Relaxed structures: CaIn6Ga

One point defect at a time was put into CaIn6Ga: Ga vacancy; Ca-on-Ga antisite; In vacancy (site 1 of 2). The perfect cell has 32 atoms. Its lattice was held, and the atoms relaxed.

CaIn6Ga (P4/mmm), relaxed in r2SCAN:
{"group": "P4/mmm", "cell": {"a": 6.823, "c": 4.353}, "sites": [["Ca", "1a", 0, 0, 0], ["Ga", "1c", 0.5, 0.5, 0], ["In", "2f", 0, 0.5, 0], ["In", "4k", 0.265, 0.265, 0.5]]}

CaIn6Ga (P4/mmm), relaxed in PBEsol:
{"group": "P4/mmm", "cell": {"a": 6.724, "c": 4.355}, "sites": [["Ca", "1a", 0, 0, 0], ["Ga", "1c", 0.5, 0.5, 0], ["In", "2f", 0, 0.5, 0], ["In", "4k", 0.2627, 0.2627, 0.5]]}

A neutral Ga vacancy in CaIn6Ga (P4/mmm), 32-atom cell, relaxed in r2SCAN:
{"group": "I4/mmm", "cell": {"a": 9.649, "c": 17.413}, "sites": [["Ca", "4c", 0, 0.5, 0], ["Ca", "4d", 0, 0.5, 0.25], ["Ga", "2b", 0, 0, 0.5], ["Ga", "4e", 0, 0, 0.2523], ["In", "8f", 0.25, 0.25, 0.25], ["In", "8h", 0.2438, 0.2438, 0], ["In", "16n", 0, 0.2322, 0.1251], ["In", "16n", 0, 0.235, 0.3767]]}

A neutral Ga vacancy in CaIn6Ga (P4/mmm), 32-atom cell, relaxed in PBEsol:
{"group": "I4/mmm", "cell": {"a": 9.509, "c": 17.419}, "sites": [["Ca", "4c", 0, 0.5, 0], ["Ca", "4d", 0, 0.5, 0.25], ["Ga", "2b", 0, 0, 0.5], ["Ga", "4e", 0, 0, 0.2519], ["In", "8f", 0.25, 0.25, 0.25], ["In", "8h", 0.2456, 0.2456, 0], ["In", "16n", 0, 0.2339, 0.1243], ["In", "16n", 0, 0.2373, 0.3762]]}

A neutral Ca-on-Ga antisite in CaIn6Ga (P4/mmm), 32-atom cell, relaxed in r2SCAN:
{"group": "I4/mmm", "cell": {"a": 9.649, "c": 17.413}, "sites": [["Ca", "2a", 0, 0, 0], ["Ca", "4c", 0, 0.5, 0], ["Ca", "4d", 0, 0.5, 0.25], ["Ga", "2b", 0, 0, 0.5], ["Ga", "4e", 0, 0, 0.2561], ["In", "8f", 0.25, 0.25, 0.25], ["In", "8h", 0.2495, 0.2495, 0], ["In", "16n", 0, 0.2371, 0.3772], ["In", "16n", 0, 0.2414, 0.1312]]}

A neutral Ca-on-Ga antisite in CaIn6Ga (P4/mmm), 32-atom cell, relaxed in PBEsol:
{"group": "I4/mmm", "cell": {"a": 9.509, "c": 17.419}, "sites": [["Ca", "2a", 0, 0, 0], ["Ca", "4c", 0, 0.5, 0], ["Ca", "4d", 0, 0.5, 0.25], ["Ga", "2b", 0, 0, 0.5], ["Ga", "4e", 0, 0, 0.2544], ["In", "8f", 0.25, 0.25, 0.25], ["In", "8h", 0.2493, 0.2493, 0.5], ["In", "16n", 0, 0.239, 0.3763], ["In", "16n", 0, 0.2431, 0.13]]}

A neutral In vacancy (site 1 of 2) in CaIn6Ga (P4/mmm), 32-atom cell, relaxed in r2SCAN:
{"group": "Fmmm", "cell": {"a": 13.645, "b": 13.645, "c": 17.413}, "sites": [["Ca", "8d", 0.25, 0, 0.25], ["Ca", "8g", 0.2471, 0, 0], ["Ga", "8c", 0, 0.25, 0.25], ["Ga", "8h", 0, 0.2221, 0], ["In", "4b", 0, 0, 0.5], ["In", "8e", 0.25, 0.25, 0], ["In", "8f", 0.25, 0.25, 0.25], ["In", "8i", 0, 0, 0.255], ["In", "32p", 0.1163, 0.1301, 0.1273], ["In", "32p", 0.1166, 0.135, 0.3786]]}

A neutral In vacancy (site 1 of 2) in CaIn6Ga (P4/mmm), 32-atom cell, relaxed in PBEsol:
{"group": "Fmmm", "cell": {"a": 13.447, "b": 13.447, "c": 17.419}, "sites": [["Ca", "8d", 0.25, 0, 0.25], ["Ca", "8g", 0.2475, 0, 0], ["Ga", "8c", 0, 0.25, 0.25], ["Ga", "8h", 0, 0.231, 0], ["In", "4b", 0, 0, 0.5], ["In", "8e", 0.25, 0.25, 0], ["In", "8f", 0.25, 0.25, 0.25], ["In", "8i", 0, 0, 0.2546], ["In", "32p", 0.1168, 0.1287, 0.126], ["In", "32p", 0.1183, 0.1337, 0.3777]]}
